Relaxed structures: In2AlGaP3As

Biaxial strain was applied to In2AlGaP3As in the (010) plane. Positive strain is tensile. Indices refer to the conventional cell of the ordered crystal (Cm). The atoms and the rest of the lattice relaxed, so that the only stress is the imposed one.

In2AlGaP3As (Cm), -1% biaxial strain in the (010) plane, relaxed in r2SCAN:
{"group": "Cm", "cell": {"a": 8.021, "b": 8.128, "c": 5.701, "beta": 90.0}, "sites": [["Al", "2a", 0.2452, 0.5, 0.5055], ["As", "2a", 0.4993, 0.5, 0.2709], ["Ga", "2a", 0.2543, 0, 0.5041], ["In", "4b", 0.0002, 0.2535, 0.9972], ["P", "2a", 0.0002, 0.5, 0.2708], ["P", "4b", 0.2503, 0.2499, 0.7272]]}

In2AlGaP3As (Cm), -1% biaxial strain in the (010) plane, relaxed in PBEsol:
{"group": "Cm", "cell": {"a": 8.0, "b": 8.111, "c": 5.674, "beta": 90.01}, "sites": [["Al", "2a", 0.2448, 0.5, 0.4939], ["As", "2a", 0.4994, 0.5, 0.7292], ["Ga", "2a", 0.2545, 0, 0.4958], ["In", "4b", 0.0003, 0.2536, 0.0029], ["P", "2a", 0.4999, 0, 0.73], ["P", "4b", 0.2504, 0.2496, 0.2726]]}

In2AlGaP3As (Cm), -0.5% biaxial strain in the (010) plane, relaxed in r2SCAN:
{"group": "Cm", "cell": {"a": 8.061, "b": 8.101, "c": 5.729, "beta": 90.0}, "sites": [["Al", "2a", 0.2451, 0.5, 0.5048], ["As", "2a", 0.4994, 0.5, 0.2716], ["Ga", "2a", 0.2544, 0, 0.5037], ["In", "4b", 0.0002, 0.2534, 0.9964], ["P", "2a", 0.0002, 0.5, 0.2711], ["P", "4b", 0.2502, 0.25, 0.728]]}

In2AlGaP3As (Cm), -0.5% biaxial strain in the (010) plane, relaxed in PBEsol:
{"group": "Cm", "cell": {"a": 8.041, "b": 8.082, "c": 5.703, "beta": 90.01}, "sites": [["Al", "2a", 0.2447, 0.5, 0.4948], ["As", "2a", 0.4995, 0.5, 0.7284], ["Ga", "2a", 0.2547, 0, 0.4963], ["In", "4b", 0.0003, 0.2534, 0.0037], ["P", "2a", 0.4999, 0, 0.7296], ["P", "4b", 0.2503, 0.2496, 0.2717]]}

In2AlGaP3As (Cm), +0.5% biaxial strain in the (010) plane, relaxed in r2SCAN:
{"group": "Cm", "cell": {"a": 8.142, "b": 8.051, "c": 5.787, "beta": 90.0}, "sites": [["Al", "2a", 0.245, 0.5, 0.5036], ["As", "2a", 0.4994, 0.5, 0.2729], ["Ga", "2a", 0.2546, 0, 0.5028], ["In", "4b", 0.0002, 0.2532, 0.9951], ["P", "2a", 0.0002, 0.5, 0.2718], ["P", "4b", 0.2502, 0.2501, 0.7294]]}

In2AlGaP3As (Cm), +0.5% biaxial strain in the (010) plane, relaxed in PBEsol:
{"group": "Cm", "cell": {"a": 8.122, "b": 8.028, "c": 5.76, "beta": 90.01}, "sites": [["Al", "2a", 0.2445, 0.5, 0.4962], ["As", "2a", 0.4996, 0.5, 0.727], ["Ga", "2a", 0.2549, 0, 0.4972], ["In", "4b", 0.0003, 0.2532, 0.0052], ["P", "2a", 0.4999, 0, 0.7289], ["P", "4b", 0.2503, 0.2498, 0.2702]]}

In2AlGaP3As (Cm), +1% biaxial strain in the (010) plane, relaxed in r2SCAN:
{"group": "Cm", "cell": {"a": 8.183, "b": 8.027, "c": 5.816, "beta": 90.0}, "sites": [["Al", "2a", 0.2449, 0.5, 0.503], ["As", "2a", 0.4994, 0.5, 0.2735], ["Ga", "2a", 0.2547, 0, 0.5024], ["In", "4b", 0.0002, 0.2531, 0.9944], ["P", "2a", 0.0002, 0.5, 0.2721], ["P", "4b", 0.2502, 0.2501, 0.73]]}

In2AlGaP3As (Cm), +1% biaxial strain in the (010) plane, relaxed in PBEsol:
{"group": "Cm", "cell": {"a": 8.162, "b": 8.003, "c": 5.789, "beta": 90.01}, "sites": [["Al", "2a", 0.2445, 0.5, 0.4969], ["As", "2a", 0.4996, 0.5, 0.7263], ["Ga", "2a", 0.255, 0, 0.4976], ["In", "4b", 0.0003, 0.253, 0.0059], ["P", "2a", 0.4999, 0, 0.7286], ["P", "4b", 0.2503, 0.2498, 0.2694]]}

In2AlGaP3As (Cm), +1% biaxial strain in the (010) plane, other dimensions held, relaxed in r2SCAN:
{"group": "Cm", "cell": {"a": 8.183, "b": 8.075, "c": 5.816, "beta": 90.0}, "sites": [["Al", "2a", 0.245, 0.5, 0.5034], ["As", "2a", 0.4994, 0.5, 0.2729], ["Ga", "2a", 0.2546, 0, 0.5027], ["In", "4b", 0.0002, 0.2531, 0.995], ["P", "2a", 0.0002, 0.5, 0.2718], ["P", "4b", 0.2502, 0.2501, 0.7297]]}

In2AlGaP3As (Cm), +1% biaxial strain in the (010) plane, other dimensions held, relaxed in PBEsol:
{"group": "Cm", "cell": {"a": 8.162, "b": 8.054, "c": 5.789, "beta": 90.01}, "sites": [["Al", "2a", 0.2446, 0.5, 0.4964], ["As", "2a", 0.4996, 0.5, 0.7271], ["Ga", "2a", 0.2549, 0, 0.4972], ["In", "4b", 0.0003, 0.2531, 0.0053], ["P", "2a", 0.4999, 0, 0.729], ["P", "4b", 0.2503, 0.2498, 0.2699]]}
